Relaxed structures: InAlTe2

In InAlTe2, every In atom was replaced by Cu or Ag. Each began in the structure of InAlTe2, and the atoms and the lattice relaxed within its symmetry.

InAlTe2 (R-3m), relaxed in PBEsol (our DFT code):
{"group": "R-3m", "cell": {"a": 4.124, "c": 22.27}, "sites": [["Al", "3b", 0, 0, 0.5], ["In", "3a", 0, 0, 0], ["Te", "6c", 0, 0, 0.2358]]}

InAlTe2 (R-3m), relaxed in LDA (GPAW):
{"group": "R-3m", "cell": {"a": 4.114, "c": 21.455}, "sites": [["Al", "3b", 0, 0, 0.5], ["In", "3a", 0, 0, 0], ["Te", "6c", 0, 0, 0.2386]]}

InAlTe2 (R-3m), relaxed in r2SCAN (our DFT code):
{"group": "R-3m", "cell": {"a": 4.145, "c": 23.153}, "sites": [["Al", "3b", 0, 0, 0.5], ["In", "3a", 0, 0, 0], ["Te", "6c", 0, 0, 0.2332]]}

CuAlTe2 (R-3m), relaxed in LDA (GPAW):
{"group": "R-3m", "cell": {"a": 3.916, "c": 19.049}, "sites": [["Al", "3b", 0, 0, 0.5], ["Cu", "3a", 0, 0, 0], ["Te", "6c", 0, 0, 0.2533]]}

CuAlTe2 (R-3m), relaxed in r2SCAN (our DFT code):
{"group": "R-3m", "cell": {"a": 3.993, "c": 19.513}, "sites": [["Al", "3b", 0, 0, 0.5], ["Cu", "3a", 0, 0, 0], ["Te", "6c", 0, 0, 0.2506]]}

AgAlTe2 (R-3m), relaxed in PBEsol (our DFT code):
{"group": "R-3m", "cell": {"a": 4.04, "c": 20.164}, "sites": [["Ag", "3a", 0, 0, 0], ["Al", "3b", 0, 0, 0.5], ["Te", "6c", 0, 0, 0.2453]]}

AgAlTe2 (R-3m), relaxed in LDA (GPAW):
{"group": "R-3m", "cell": {"a": 4.011, "c": 19.849}, "sites": [["Ag", "3a", 0, 0, 0], ["Al", "3b", 0, 0, 0.5], ["Te", "6c", 0, 0, 0.2463]]}

AgAlTe2 (R-3m), relaxed in r2SCAN (our DFT code):
{"group": "R-3m", "cell": {"a": 4.069, "c": 20.745}, "sites": [["Ag", "3a", 0, 0, 0], ["Al", "3b", 0, 0, 0.5], ["Te", "6c", 0, 0, 0.2426]]}

AgAlTe2 (R-3m), held on the lattice of InAlTe2, relaxed in PBEsol (our DFT code):
{"group": "R-3m", "cell": {"a": 4.124, "c": 22.274}, "sites": [["Ag", "3a", 0, 0, 0], ["Al", "3b", 0, 0, 0.5], ["Te", "6c", 0, 0, 0.2416]]}

AgAlTe2 (R-3m), held on the lattice of InAlTe2, relaxed in LDA (GPAW):
{"group": "R-3m", "cell": {"a": 4.114, "c": 21.456}, "sites": [["Ag", "3a", 0, 0, 0], ["Al", "3b", 0, 0, 0.5], ["Te", "6c", 0, 0, 0.2442]]}

AgAlTe2 (R-3m), held on the lattice of InAlTe2, relaxed in r2SCAN (our DFT code):
{"group": "R-3m", "cell": {"a": 4.145, "c": 23.153}, "sites": [["Ag", "3a", 0, 0, 0], ["Al", "3b", 0, 0, 0.5], ["Te", "6c", 0, 0, 0.2373]]}
